Relaxed structures: TaMo2RuGe8

One point defect at a time was put into TaMo2RuGe8: Ge vacancy (site 4 of 8); Ge vacancy (site 6 of 8); B interstitial. The perfect cell has 24 atoms. Its lattice was held, and the atoms relaxed.

TaMo2RuGe8 (Pm), relaxed in r2SCAN:
{"group": "Pm", "cell": {"a": 6.331, "b": 3.512, "c": 8.545, "beta": 90.57}, "sites": [["Ge", "1a", 0.358, 0, 0.5341], ["Ge", "1a", 0.4308, 0, 0.1347], ["Ge", "1a", 0.8694, 0, 0.9562], ["Ge", "1a", 0.9401, 0, 0.3714], ["Ge", "1b", 0.0619, 0.5, 0.6376], ["Ge", "1b", 0.1382, 0.5, 0.0408], ["Ge", "1b", 0.565, 0.5, 0.8686], ["Ge", "1b", 0.6339, 0.5, 0.4596], ["Mo", "1a", 0.2525, 0, 0.827], ["Mo", "1a", 0.7494, 0, 0.6677], ["Ru", "1b", 0.2484, 0.5, 0.3318], ["Ta", "1b", 0.7525, 0.5, 0.1705]]}

TaMo2RuGe8 (Pm), relaxed in PBEsol:
{"group": "Pm", "cell": {"a": 6.303, "b": 3.487, "c": 8.521, "beta": 90.48}, "sites": [["Ge", "1a", 0.3576, 0, 0.5347], ["Ge", "1a", 0.4321, 0, 0.1363], ["Ge", "1a", 0.8686, 0, 0.9552], ["Ge", "1a", 0.9424, 0, 0.3704], ["Ge", "1b", 0.0595, 0.5, 0.6394], ["Ge", "1b", 0.139, 0.5, 0.041], ["Ge", "1b", 0.5636, 0.5, 0.8683], ["Ge", "1b", 0.6349, 0.5, 0.4589], ["Mo", "1a", 0.2521, 0, 0.8266], ["Mo", "1a", 0.7482, 0, 0.6678], ["Ru", "1b", 0.2488, 0.5, 0.331], ["Ta", "1b", 0.7532, 0.5, 0.1705]]}

TaMo2RuGe8 (Pm), relaxed in r2SCAN+rVV10:
{"group": "Pm", "cell": {"a": 6.312, "b": 3.503, "c": 8.523, "beta": 90.49}, "sites": [["Ge", "1a", 0.0621, 0, 0.6372], ["Ge", "1a", 0.1382, 0, 0.0407], ["Ge", "1a", 0.565, 0, 0.8688], ["Ge", "1a", 0.634, 0, 0.4598], ["Ge", "1b", 0.3581, 0.5, 0.5339], ["Ge", "1b", 0.4305, 0.5, 0.1349], ["Ge", "1b", 0.8693, 0.5, 0.9563], ["Ge", "1b", 0.9403, 0.5, 0.3713], ["Mo", "1b", 0.2526, 0.5, 0.8268], ["Mo", "1b", 0.7493, 0.5, 0.6679], ["Ru", "1a", 0.2483, 0, 0.3316], ["Ta", "1a", 0.7522, 0, 0.1708]]}

A neutral Ge vacancy (site 4 of 8) in TaMo2RuGe8 (Pm), 24-atom cell, relaxed in r2SCAN:
23
Lattice="0 -7.0248 0 -6.3313 -3.5124 0.0316 0.0425 3.5124 -8.5447" pbc="T T T"
Ge -5.468 -5.269 -8.166
Ge -5.406 -1.756 -8.213
Ge -3.608 -3.555 -7.384
Ge -3.608 0.042 -7.384
Ta -1.604 -1.756 -7.124
Ta -1.537 1.756 -7.05
Ru -4.695 -5.269 -5.686
Ru -4.724 -1.756 -5.705
Ge -0.342 -3.51 -5.374
Ge -0.342 -0.003 -5.374
Ge -2.281 -1.756 -4.633
Ge -2.255 -5.269 -4.541
Ge -4.001 -7.042 -3.908
Ge -4.001 -3.495 -3.908
Ge -5.839 -5.269 -3.075
Ge -5.954 -8.781 -2.99
Mo -1.502 -3.443 -2.847
Mo -1.502 -0.069 -2.847
Mo -4.752 -7.06 -1.436
Mo -4.752 -3.477 -1.436
Ge -2.75 -1.756 -1.144
Ge -0.892 -6.998 -0.411
Ge -0.892 -3.539 -0.411

A neutral Ge vacancy (site 4 of 8) in TaMo2RuGe8 (Pm), 24-atom cell, relaxed in PBEsol:
23
Lattice="0 -6.9734 0 -6.3032 -3.4867 0.0267 0.0357 3.4867 -8.5214" pbc="T T T"
Ge -5.4 -1.743 -8.191
Ge -5.44 -5.23 -8.146
Ge -3.588 -3.518 -7.367
Ge -3.588 0.032 -7.367
Ta -1.595 -1.743 -7.097
Ta -1.534 1.743 -7.034
Ru -4.677 -5.23 -5.681
Ru -4.704 -1.743 -5.698
Ge -0.329 -3.484 -5.365
Ge -0.329 -0.003 -5.365
Ge -2.267 -1.743 -4.623
Ge -2.247 -5.23 -4.541
Ge -3.992 -6.992 -3.899
Ge -3.992 -3.468 -3.899
Ge -5.832 -5.23 -3.055
Ge -5.941 -8.717 -2.966
Mo -1.507 -3.424 -2.837
Mo -1.507 -0.062 -2.837
Mo -4.726 -7.001 -1.436
Mo -4.726 -3.46 -1.436
Ge -2.745 -1.743 -1.151
Ge -0.898 -6.939 -0.417
Ge -0.898 -3.521 -0.417

A neutral Ge vacancy (site 4 of 8) in TaMo2RuGe8 (Pm), 24-atom cell, relaxed in r2SCAN+rVV10:
23
Lattice="0 -7.0056 0 -6.3121 -3.5028 0.027 0.0362 3.5028 -8.5226" pbc="T T T"
Ge -5.396 -1.751 -8.195
Ge -5.457 -5.254 -8.149
Ge -3.602 -3.544 -7.37
Ge -3.602 0.041 -7.37
Ta -1.607 -1.751 -7.105
Ta -1.538 1.751 -7.031
Ru -4.686 -5.254 -5.676
Ru -4.715 -1.751 -5.694
Ge -0.345 -3.5 -5.36
Ge -0.345 -0.003 -5.36
Ge -2.277 -1.751 -4.62
Ge -2.252 -5.254 -4.53
Ge -3.991 -7.022 -3.902
Ge -3.991 -3.486 -3.902
Ge -5.825 -5.254 -3.075
Ge -5.935 -8.757 -2.993
Mo -1.502 -3.437 -2.837
Mo -1.502 -0.066 -2.837
Mo -4.736 -7.038 -1.437
Mo -4.736 -3.47 -1.437
Ge -2.742 -1.751 -1.139
Ge -0.889 -6.979 -0.41
Ge -0.889 -3.53 -0.41

A neutral Ge vacancy (site 6 of 8) in TaMo2RuGe8 (Pm), 24-atom cell, relaxed in r2SCAN:
23
Lattice="0 -7.0248 0 -6.3313 -3.5124 0.0316 0.0425 3.5124 -8.5447" pbc="T T T"
Ge -5.426 -5.264 -8.186
Ge -5.426 -1.761 -8.186
Ge -3.565 -3.512 -7.44
Ge -3.634 0 -7.27
Ta -1.55 -1.752 -7.039
Ta -1.55 1.752 -7.039
Ru -4.73 -5.126 -5.762
Ru -4.73 -1.899 -5.762
Ge -0.354 -3.512 -5.306
Ge -0.384 0 -5.322
Ge -2.462 -5.462 -4.537
Ge -2.462 -1.563 -4.537
Ge -3.953 -3.512 -3.919
Ge -5.835 -8.75 -3.164
Ge -5.835 -5.3 -3.164
Mo -1.542 -3.512 -2.83
Mo -1.452 0 -2.804
Mo -4.718 -7.025 -1.446
Mo -4.714 -3.512 -1.447
Ge -2.727 -5.3 -1.154
Ge -2.727 -1.725 -1.154
Ge -0.805 -7.025 -0.356
Ge -0.837 -3.512 -0.38

A neutral Ge vacancy (site 6 of 8) in TaMo2RuGe8 (Pm), 24-atom cell, relaxed in PBEsol:
23
Lattice="0 -6.9734 0 -6.3032 -3.4867 0.0267 0.0357 3.4867 -8.5214" pbc="T T T"
Ge -5.406 -5.223 -8.166
Ge -5.406 -1.75 -8.166
Ge -3.545 -3.487 -7.417
Ge -3.61 0 -7.271
Ta -1.545 -1.738 -7.013
Ta -1.545 1.738 -7.013
Ru -4.713 -5.108 -5.751
Ru -4.713 -1.865 -5.751
Ge -0.353 -3.487 -5.294
Ge -0.371 0 -5.309
Ge -2.466 -5.441 -4.522
Ge -2.466 -1.533 -4.522
Ge -3.944 -3.487 -3.918
Ge -5.808 -8.673 -3.156
Ge -5.808 -5.274 -3.156
Mo -1.545 -3.487 -2.822
Mo -1.444 0 -2.787
Mo -4.699 -6.973 -1.45
Mo -4.697 -3.487 -1.455
Ge -2.724 -5.259 -1.155
Ge -2.724 -1.715 -1.155
Ge -0.806 -6.973 -0.355
Ge -0.84 -3.487 -0.385

A neutral Ge vacancy (site 6 of 8) in TaMo2RuGe8 (Pm), 24-atom cell, relaxed in r2SCAN+rVV10:
23
Lattice="0 -7.0056 0 -6.3121 -3.5028 0.027 0.0362 3.5028 -8.5226" pbc="T T T"
Ge -5.415 -5.249 -8.17
Ge -5.415 -1.757 -8.17
Ge -3.558 -3.503 -7.425
Ge -3.626 0 -7.261
Ta -1.551 -1.747 -7.019
Ta -1.551 1.747 -7.019
Ru -4.722 -5.116 -5.75
Ru -4.722 -1.89 -5.75
Ge -0.358 -3.503 -5.291
Ge -0.387 0 -5.307
Ge -2.463 -5.452 -4.524
Ge -2.463 -1.554 -4.524
Ge -3.944 -3.503 -3.914
Ge -5.819 -8.724 -3.164
Ge -5.819 -5.287 -3.164
Mo -1.54 -3.503 -2.822
Mo -1.45 0 -2.793
Mo -4.7 -7.006 -1.453
Mo -4.699 -3.503 -1.449
Ge -2.718 -5.283 -1.148
Ge -2.718 -1.723 -1.148
Ge -0.802 -7.006 -0.354
Ge -0.834 -3.503 -0.379

A neutral B interstitial in TaMo2RuGe8 (Pm), 24-atom cell, relaxed in r2SCAN:
25
Lattice="0 -7.0248 0 -6.3313 -3.5124 0.0316 0.0425 3.5124 -8.5447" pbc="T T T"
Ge -5.42 -5.229 -8.15
Ge -5.42 -1.755 -8.15
Ge -3.482 0.02 -7.486
Ge -3.507 -3.492 -7.444
Ta -1.524 -1.722 -7.095
Ta -1.524 1.763 -7.095
B -4.876 -7.004 -5.664
Ru -4.636 -5.064 -5.737
Ru -4.636 -1.919 -5.737
Ge -0.349 0.02 -5.365
Ge -0.583 -3.492 -5.32
Ge -2.283 -5.256 -4.594
Ge -2.283 -1.728 -4.594
Ge -3.983 -7.004 -3.797
Ge -4.001 -3.492 -3.849
Ge -5.934 -8.791 -2.944
Ge -5.934 -5.218 -2.944
Mo -1.543 -3.492 -2.829
Mo -1.572 0.02 -2.819
Mo -4.702 -7.004 -1.413
Mo -4.709 -3.492 -1.387
Ge -2.715 -5.255 -1.099
Ge -2.715 -1.729 -1.099
Ge -0.802 -3.492 -0.369
Ge -0.801 -7.004 -0.335

A neutral B interstitial in TaMo2RuGe8 (Pm), 24-atom cell, relaxed in PBEsol:
25
Lattice="0 -6.9734 0 -6.3032 -3.4867 0.0267 0.0357 3.4867 -8.5214" pbc="T T T"
Ge -5.396 -5.19 -8.125
Ge -5.396 -1.743 -8.125
Ge -3.45 0.02 -7.488
Ge -3.481 -3.466 -7.418
Ta -1.513 -1.712 -7.07
Ta -1.513 1.752 -7.07
B -4.82 -6.953 -5.691
Ru -4.631 -5.018 -5.716
Ru -4.631 -1.915 -5.716
Ge -0.561 -3.466 -5.299
Ge -0.356 0.02 -5.344
Ge -2.282 -5.219 -4.587
Ge -2.282 -1.714 -4.587
Ge -3.983 -6.953 -3.788
Ge -3.993 -3.466 -3.829
Ge -5.924 -8.724 -2.934
Ge -5.924 -5.182 -2.934
Mo -1.545 -3.466 -2.822
Mo -1.578 0.02 -2.813
Mo -4.686 -6.953 -1.412
Mo -4.69 -3.466 -1.384
Ge -2.711 -5.218 -1.107
Ge -2.711 -1.715 -1.107
Ge -0.803 -3.466 -0.375
Ge -0.801 -6.953 -0.345

A neutral B interstitial in TaMo2RuGe8 (Pm), 24-atom cell, relaxed in r2SCAN+rVV10:
25
Lattice="0 -7.0056 0 -6.3121 -3.5028 0.027 0.0362 3.5028 -8.5226" pbc="T T T"
Ge -5.409 -5.214 -8.131
Ge -5.409 -1.751 -8.131
Ge -3.475 0.02 -7.472
Ge -3.5 -3.482 -7.427
Ta -1.525 -1.717 -7.075
Ta -1.525 1.758 -7.075
B -4.865 -6.985 -5.66
Ru -4.629 -5.048 -5.723
Ru -4.629 -1.916 -5.723
Ge -0.586 -3.482 -5.306
Ge -0.354 0.02 -5.349
Ge -2.281 -5.242 -4.583
Ge -2.281 -1.723 -4.583
Ge -3.975 -6.985 -3.793
Ge -3.99 -3.482 -3.84
Ge -5.915 -8.767 -2.947
Ge -5.915 -5.204 -2.947
Mo -1.54 -3.482 -2.821
Mo -1.569 0.02 -2.812
Mo -4.688 -6.985 -1.414
Mo -4.695 -3.482 -1.387
Ge -2.707 -5.241 -1.098
Ge -2.707 -1.724 -1.098
Ge -0.8 -3.482 -0.368
Ge -0.798 -6.985 -0.334
